Crystal record: NbCl2I2 (Immm)

This crystal was derived from TaCl2I2 (Immm) by replacing Ta by Nb.

We optimised the atoms and lattice with plane-wave r2SCAN+D3(BJ) in VASP, keeping the symmetry. We then ran the hybrid PBE0@PBE (GPAW) on the result. For comparison we relaxed it with rev-vdW-DF2 (VASP) and the machine-learned potential PET-OMat-S+D3(BJ).

Computing times, on virtual CPUs of a shared Intel Xeon server
Method | k-points | One run
r2SCAN+D3(BJ) (VASP) | 4×4×4 | not given
r2SCAN+D3(BJ) (GPAW) | 4×4×4 | 8.3 min on 8 CPUs
rev-vdW-DF2 (VASP) | 4×4×4 | not given
TPSS (Quantum ESPRESSO) | 4×4×4 | not given
PBE0@PBE (GPAW) | 3×3×3 | 2.7 min on 4 CPUs
PET-OMat-S+D3(BJ) | n/a | under 1 s on 1 CPU
One run is the wall time to compute the 10-atom cell from scratch, at fixed geometry with those k-points, plus any analysis of its bands, orbitals and charges, which differs between methods.

Spin-orbit coupling is left out of the properties listed below, though the crystal holds I. The formation energy's elemental references include the I2 molecule.

The crystal is orthorhombic (Immm). Its primitive cell in fractional coordinates:
a, b, c = 7.407, 7.407, 7.407 Å; α, β, γ = 118.57°, 112.91°, 97.61°
Cl 0.283 0.2692 0.5523
Cl 0.717 0.2692 0.9862
Cl 0.283 0.7308 0.0138
Cl 0.717 0.7308 0.4477
I 0.1958 0.1958 0
I 0.8042 0.8042 0
I 0.2309 0.7309 0.5
I 0.7691 0.2691 0.5
Nb 0 0.2905 0.2905
Nb 0 0.7095 0.7095

Nb has 2 Cl at 2.32 and 4 I at 2.75 to 2.91 Å.

Property | r2SCAN+D3(BJ) | PBE0@PBE | rev-vdW-DF2 | PET-OMat-S+D3(BJ)
Band gap (eV) | 1.19 | 2.51 | 0.88 | n/a
Formation energy (eV/atom) | −1.246 | n/a | −1.181 | −1.179
Volume per atom (Å³) | 30.22 | n/a | 29.75 | 29.90
Bulk modulus (GPa) | n/a | n/a | n/a | 17
Harmonic-mean electron mass (m_e) | 1.655 | n/a | 1.415 | n/a

In r2SCAN+D3(BJ) the gap is nearly direct; the valence edge is mainly Nb d; the conduction edge is mainly Nb d.

At 0 K, PET-OMat-S+D3(BJ) finds no imaginary vibration in a supercell of 80 atoms.